Zr3ZnC (Pm-3m)

Zr3ZnC was derived from Zr3InC (Pm-3m) by replacing In by Zn.

Structure relaxed by r2SCAN in our DFT code. Relaxed separately: the hybrid HSE06 (our DFT code).

Computing times, on virtual CPUs of a shared AMD EPYC server
Method | k-points | One run
r2SCAN (our DFT code) | 9×9×9 | 27 s on 1 CPU
r2SCAN-L (VASP) | 9×9×9 | not given
r2SCAN+rVV10 (VASP) | 9×9×9 | not given
HSE06 (our DFT code) | 7×7×7 | 36 s on 2 CPUs
HSE03 (our DFT code) | 7×7×7 | 41 s on 2 CPUs
One run is the wall time to compute the 5-atom cell from scratch, at fixed geometry with those k-points, plus any analysis of its bands, orbitals and charges, which differs between methods.

The formation energy's elemental references include diamond-cubic C. The plasma energy is the unscreened one, from the bands' slopes on the Fermi surface, which was sampled on a fine grid of its own, and not on the k-mesh. It is not the plasmon's energy, which is shifted by transitions between bands. Among metals that have been measured, Drude fits to optical data mostly come within 10% of such values for simple and noble metals. They are up to about 40% lower for transition metals and their compounds, and lower still for strongly correlated ones. The product ρλ of resistivity and mean free path follows from the Fermi surface alone, which was sampled on a fine grid of its own, and not on the k-mesh. It assumes one mean free path λ for all electrons, and gives neither ρ nor λ by itself. The smaller it is, the less resistivity a thin film's or wire's surfaces add. As a guide to real films it is rough: among metals that have been measured, fits to resistivity against thickness match it for some, and are larger for most, at times tenfold. HSE06 tends to make a metal's bands too wide and its moments too large, so a GGA is often nearer to measurement.

Method | Formation energy (eV/atom) | Volume per atom (Å³) | Drude plasma energy (mean over directions), in eV | Resistivity times mean free path, ρλ (mean over directions), in 10⁻¹⁶ Ω m²
r2SCAN | −0.525 | 18.31 | 3.87 | 15.8
HSE06 | −0.524 | 18.23 | n/a | n/a

It has no band gap in r2SCAN, and the states at the Fermi level are mainly Zr d. It has none in HSE06 or HSE03 either.

At 0 K, PBEsol in our DFT code finds an imaginary vibration in a supercell of 1080 atoms, which may only come from too few k-points, though HSE06 finds no imaginary vibration at the zone centre.

The crystal is cubic (Pm-3m). Its primitive cell in POSCAR format:
Zr3ZnC
1.0
4.507 0 0
0 4.507 0
0 0 4.507
C Zr Zn
1 3 1
Direct
0.5 0.5 0.5
0 0.5 0.5
0.5 0 0.5
0.5 0.5 0
0 0 0